Cd2HgZn3Te6 (P31m)

Cd2HgZn3Te6 was modelled from CdZnTe2 (Cm; itself made from CdTe by substitution) by replacing 33.3% of the Cd by Hg in an ordered pattern.

VASP relaxed the cell in PBEsol, with PBE PAW potentials (Zn, Cd, Te, Hg), a 450 eV cutoff, Gaussian smearing of 0.02 eV. A copy was also relaxed with the hybrid HSE06 (VASP) and the machine-learned potential MACE-MPA-0.

Computing times, on virtual CPUs of a shared Intel Xeon server
Method | k-points | One run
PBEsol (VASP) | 4×4×4 | not given
r2SCAN (GPAW) | 4×4×4 | 6.6 min on 8 CPUs
TASK (GPAW) | 4×4×4 | 6.7 min on 4 CPUs
B1WC (VASP) | 2×2×2 | not given
HSE06 (VASP) | 2×2×2 | not given
MACE-MPA-0 | n/a | under 1 s on 1 CPU
One run is the wall time to compute the 12-atom cell from scratch, at fixed geometry with those k-points, plus any analysis of its bands, orbitals and charges, which differs between methods. Semilocal runs correct the energies, forces and stresses of B1WC (VASP) and HSE06 (VASP) for a coarse k-mesh, and a single run's time leaves them out.

Spin-orbit coupling is left out of the properties listed below, though the crystal holds Hg and Te. The HSE06 k-mesh is coarse, which can put its gap about 0.1 eV off.

The crystal is trigonal (P31m). Its primitive cell in POSCAR format:
Cd2HgZn3Te6
1.0
0 0 -7.3265
-3.8317 -6.6366 0
-3.8317 6.6366 0
Zn Hg Cd Te
3 1 2 6
Direct
0.9979 0.8328 0.8328
0.9979 0.1667 0.5005
0.9979 0.5005 0.1667
0.5089 0.1667 0.1667
0.5053 0.5 0.8333
0.5053 0.8333 0.5
0.89 0.1667 0.1667
0.8875 0.5 0.8333
0.8875 0.8333 0.5
0.3573 0.8328 0.8328
0.3573 0.1667 0.5006
0.3573 0.5006 0.1667

Band gap (eV): PBEsol gives 0.51, HSE06 gives 1.40
Formation energy (eV/atom): PBEsol gives −0.325, HSE06 gives −0.526, MACE-MPA-0 gives −0.425
Volume per atom (Å³): PBEsol gives 31.05, HSE06 gives 32.10, MACE-MPA-0 gives 33.24
Bulk modulus (GPa): PBEsol gives 45, MACE-MPA-0 gives 39

In PBEsol the gap is direct in this ordered cell; the valence edge is mainly Te p; the conduction edge is mainly Te s and Zn s. TASK in the program GPAW disagrees on the band gap, giving 1.80 eV.

At 0 K, PBEsol finds no imaginary vibration at the zone centre.